Trigonal CaNi4S6O2 from first principles

This crystal was built from CaNi4O8 (R-3m) by replacing 75% of the O by S in an ordered pattern.

PBEsol: plane-wave DFT, gave the structure
HSE06: hybrid DFT, relaxed for itself
HSE03: hybrid DFT, relaxed for itself

Computing times, on virtual CPUs of a shared AMD EPYC server
Method | k-points | One run
PBEsol | 7×7×7 | 2.1 min on 1 CPU
HSE03 | 7×7×7 | 93 s on 16 CPUs
HSE06 | 7×7×7 | 97 s on 16 CPUs
PBEsol+DMFT (w2dynamics) | 6×6×6 | not given
One run is the wall time to compute the 13-atom cell from scratch, at fixed geometry with those k-points, plus any analysis of its bands, orbitals and charges, which differs between methods. DMFT's k-points and times are for primitive cells, which can have fewer atoms, and one run covers its bands and all the iterations of its loop.

A machine-learned potential finds that this structure, once disturbed, distorts and gains at least 106 meV per atom. The formation energy's elemental references include the S8 molecule. HSE06 tends to make a metal's bands too wide and its moments too large, so a GGA is often nearer to measurement. HSE03 tends to make a metal's bands too wide and its moments too large, so a GGA is often nearer to measurement. HSE03 is the screened hybrid HSE with about the range that was first printed for it, which is shorter than HSE06's. The density of states is a broadened average over interpolated bands, and can be 20% or more from the value at the Fermi level itself. The spins were started parallel, and another order may lie lower.

Property | Method and value
Formation energy (eV/atom) | PBEsol gives −0.582
Spin moment per atom (μB) | PBEsol gives 0.06, HSE06 gives 0.15, HSE03 gives 0.15
Volume per atom (Å³) | PBEsol gives 18.22
Bulk modulus (GPa) | PBEsol gives 54
Density of states within 0.4 eV of E_F (states/eV per atom) | PBEsol gives 0.57, HSE06 gives 0.21, HSE03 gives 0.25
Shear modulus (GPa) | PBEsol gives 22
Debye temperature from elasticity (K) | PBEsol gives 316

It has no band gap in PBEsol, and the states at the Fermi level are mainly Ni d and S p. It has none in HSE03 or HSE06 either. r2SCAN in a DFT program has no result, as its electronic state failed the program's own checks. Dynamical mean-field theory (PBEsol+DMFT in w2dynamics; U = 8.9 eV and J = 0.93 eV on Ni d; a static U of 8 eV on O p and 3 eV on S p) describes the paramagnet at 600 K. Such results depend on U and J, and some true Mott insulators stay metals. The paramagnet is a metal whose quasiparticles are damped, so its mass enhancement is rough. It has a mass enhancement of 1.6 and no large unscreened d moment.

At 0 K, PBEsol finds no imaginary vibration at the zone centre.

Trigonal, R-3m (No. 166, hexagonal axes), with a = 6.349 Å, c = 20.349 Å
O 6c (0, 0, 0.2034)
S 18h (0.1665, 0.3331, 0.1044)
Ca 3a (0, 0, 0)
Ni 3b (0, 0, 1/2), 9d (0, 1/2, 1/2)